Orthorhombic RbNi2F5 from first principles

The starting structure is that of CsPd2F5 (Imma), with Pd replaced by Ni, and Cs replaced by Rb.

Method
VASP relaxed the atoms and the lattice in PBE+U, with PBE PAW potentials (F, Ni_pv, Rb_sv), a 520 eV cutoff, Gaussian smearing of 0.05 eV, U = 6.2 eV on Ni d and 5×5×5 k-points along the computed cell's own vectors. r2SCAN was run once at that geometry, with no U, from the same starting spins. The spins are collinear and spin–orbit coupling is left out, so no moment has an orbital part. An atom's moment is the part within a sphere round it, so the atoms' moments needn't add up to the cell's. In a test, such moments on V to Ni lay typically 0.2 to 0.4 μB from measured ordered moments. In a test, a search of spin orders like the one below ended with antiparallel spins for three in four known antiferromagnets, and with parallel ones for seven in eight ferromagnets.

Computing times, on virtual CPUs of a shared Intel Xeon server
Method | k-points | Work | Runs | Total CPU time
PBE+U (VASP) | 5×5×5 | 1 cell of 16 atoms, relaxed | 4 | 21 h
r2SCAN (VASP) | 5×5×5 | 1 cell of 16 atoms, fixed geometry | 1 | 3.1 h
A total includes any relaxation, mostly from another method's geometry, and further runs for band edges, spin states, other properties or references, whose cells and meshes can differ.

A machine-learned potential finds that the relaxed structure, once disturbed, distorts and gains about 75 meV per atom or more. The PBE+U formation energy is against the pure elements, each relaxed by the same method but with no U on Ni. It includes the fitted corrections of Wang et al. (2021) that the Materials Project uses: −0.462 eV for each F and −2.541 eV for each Ni. In a test on known compounds, such values lay typically 0.05 eV per atom from measured enthalpies, and over 0.18 in one case of ten. It doesn't show whether the crystal is stable against other compounds.

Structure
The crystal is orthorhombic (Imma). Its 16-atom cell in extended XYZ format, in Å:
16
Lattice="-3.1372 3.7144 5.2845 3.1372 -3.7144 5.2845 3.1372 3.7144 -5.2845" pbc="T T T"
F 1.646 4.221 -1.293
F 1.646 3.208 1.293
F 4.629 0.506 1.293
F 1.492 3.208 3.992
F 1.492 -0.506 6.577
F 1.492 0.506 3.992
F 0 1.857 6.105
F 3.137 1.857 -0.82
F 1.646 0.506 1.293
F -1.492 3.208 3.992
Ni 1.569 1.857 2.642
Ni -1.569 1.857 2.642
Ni 0 0 5.285
Ni 3.137 0 0
Rb 0 5.572 1.239
Rb 3.137 -1.857 4.046

Spin moments in μB, in the same order of atoms:
PBE+U: 0.06 0.06 0.06 0.06 0.06 0.06 0.05 0.05 0.06 0.06 1.82 1.82 1.85 1.85 0.00 0.00
r2SCAN: 0.09 0.09 0.09 0.09 0.09 0.09 0.07 0.07 0.09 0.09 1.74 1.74 1.78 1.78 0.00 0.00

Results
Net spin moment of the 16-atom cell: PBE+U gives 8.00 μB, r2SCAN gives 8.00 μB
Formation energy: PBE+U gives −2.414 eV/atom
Volume: PBE+U gives 15.39 Å³ per atom

In PBE+U the state given has parallel spins, and a gap at the computed k-points. Its spins started with sizes of 3 μB on Ni. The crystal was first relaxed from a start with parallel spins, and two other patterns of signs were then tried at that geometry. The first state is the one given. The nearest other had antiparallel spins that cancel, and lay 43 meV per atom of Ni above it. An order that wasn't tried may lie lower. The relaxation kept the symmetry of the atoms and their starting spins. Any distortions of under 0.02 Å were then averaged out.